Relaxed structures: PtPd

One point defect at a time was put into strained PtPd: Pd vacancy; Pt-on-Pd antisite; Pt vacancy. The perfect cell has 32 atoms. Its lattice was held, and the atoms relaxed.

PtPd (P4/mmm), under -0.75% of biaxial strain in the (001) plane, relaxed in PBE (VASP):
{"group": "P4/mmm", "cell": {"a": 2.772, "c": 3.986}, "sites": [["Pd", "1d", 0.5, 0.5, 0.5], ["Pt", "1a", 0, 0, 0]]}

A neutral Pd vacancy in PtPd (P4/mmm), under -0.75% of biaxial strain in the (001) plane, 32-atom cell, relaxed in PBE (VASP):
{"group": "I4/mmm", "cell": {"a": 11.09, "c": 7.971}, "sites": [["Pd", "2b", 0, 0, 0.5], ["Pd", "4c", 0, 0.5, 0], ["Pd", "8h", 0.2489, 0.2489, 0], ["Pd", "8i", 0, 0.242, 0], ["Pd", "8j", 0, 0.249, 0.5], ["Pt", "16k", 0.1259, 0.3741, 0.25], ["Pt", "16m", 0.1225, 0.1225, 0.2475]]}

A neutral Pt-on-Pd antisite in PtPd (P4/mmm), under -0.75% of biaxial strain in the (001) plane, 32-atom cell, relaxed in PBE (VASP):
{"group": "I4/mmm", "cell": {"a": 11.09, "c": 7.971}, "sites": [["Pd", "2b", 0, 0, 0.5], ["Pd", "4c", 0, 0.5, 0], ["Pd", "8h", 0.2491, 0.2491, 0.5], ["Pd", "8i", 0, 0.2507, 0], ["Pd", "8j", 0, 0.25, 0.5], ["Pt", "2a", 0, 0, 0], ["Pt", "16k", 0.1249, 0.3751, 0.25], ["Pt", "16m", 0.125, 0.125, 0.2492]]}

A neutral Pt vacancy in PtPd (P4/mmm), under -0.75% of biaxial strain in the (001) plane, 32-atom cell, relaxed in PBE (VASP):
{"group": "I4/mmm", "cell": {"a": 11.09, "c": 7.971}, "sites": [["Pd", "16k", 0.1258, 0.3742, 0.25], ["Pd", "16m", 0.1228, 0.1228, 0.2432], ["Pt", "2b", 0, 0, 0.5], ["Pt", "4c", 0, 0.5, 0], ["Pt", "8h", 0.2495, 0.2495, 0], ["Pt", "8i", 0, 0.2495, 0], ["Pt", "8j", 0, 0.2473, 0.5]]}
